Crystal record: Mn2FePtPd2 (P4mm)

Mn2FePtPd2 was built from Mn2FePtNi2 (P4mm; itself made from NiMn by substitution) by replacing Ni by Pd.

PBEsol: plane-wave DFT (VASP), gave the structure
LDA+SOC: plane-wave DFT (VASP), at the PBEsol geometry
MACE-MPA-0: machine-learned potential, relaxed for itself

Computing times, on virtual CPUs of a shared Intel Xeon server
Method | k-points | One run
PBEsol (VASP) | 15×15×4 | not given
LDA+SOC (VASP) | 15×15×4 | not given
mBEEF (VASP) | 15×15×4 | not given
r2SCAN (Quantum ESPRESSO) | 15×15×4 | 35 min on 16 CPUs
MACE-MPA-0 | n/a | under 1 s on 1 CPU
PBEsol+DMFT (w2dynamics) | 16×16×4 | not given
One run is the wall time to compute the 6-atom cell from scratch, at fixed geometry with those k-points, plus any analysis of its bands, orbitals and charges, which differs between methods. DMFT's k-points and times are for primitive cells, which can have fewer atoms, and one run covers its bands and all the iterations of its loop.

The formation energy's elemental references include antiferromagnetic fcc Mn. The anisotropy is the energy with the spins across an axis, as a mean over such directions, less that with them along it. Here that axis is the crystal's main axis of symmetry. It is the spin-orbit part alone, with no dipolar or shape energy, for a perfectly ordered crystal at 0 K, from the magnetic force theorem on a finer k-mesh than the one listed (in the first method, 23×23×6). In tests on 17 metals, PBEsol gave the measured sign for 16, but came within a factor of two for only 10. Bulk Mn2FePtPd2 was computed with parallel spins. At its relaxed geometry under PBEsol, the lower of two antiparallel starts ends about 155 meV per magnetic atom lower, so the moment, gap and stability given are not the ground state's.

The crystal is tetragonal (P4mm). Its primitive cell in fractional coordinates:
a, b, c = 2.794, 2.794, 10.736 Å; α, β, γ = 90°, 90°, 90°
Mn 0 0 0.3322
Mn 0 0 0.6682
Fe 0 0 0.9998
Pd 0.5 0.5 0.501
Pd 0.5 0.5 0.8357
Pt 0.5 0.5 0.1631

Formation energy (eV/atom): PBEsol gives −0.103, MACE-MPA-0 gives −0.200
Spin moment per atom (μB): PBEsol gives 1.96, LDA+SOC gives 1.91
Volume per atom (Å³): PBEsol gives 13.96, MACE-MPA-0 gives 14.82
Magnetocrystalline anisotropy (positive for an easy axis), in meV/atom: PBEsol gives 0.485

It has no band gap in PBEsol, and the states at the Fermi level are mainly Mn d and Fe d. Dynamical mean-field theory (PBEsol+DMFT in w2dynamics; U = 6.6 eV and J = 0.82 eV on Fe d; U = 6 eV and J = 0.76 eV on Mn d; U = 5.1 eV and J = 0.7 eV on Pd d) describes the paramagnet at 600 K. Such results depend on U and J. The paramagnet is a metal whose carriers scatter off the localised d electrons of Mn, so no mass enhancement is given. It has unscreened d moments of up to 3.9 μB.

At 0 K, MACE-MPA-0 finds no imaginary vibration in a supercell of 24 atoms.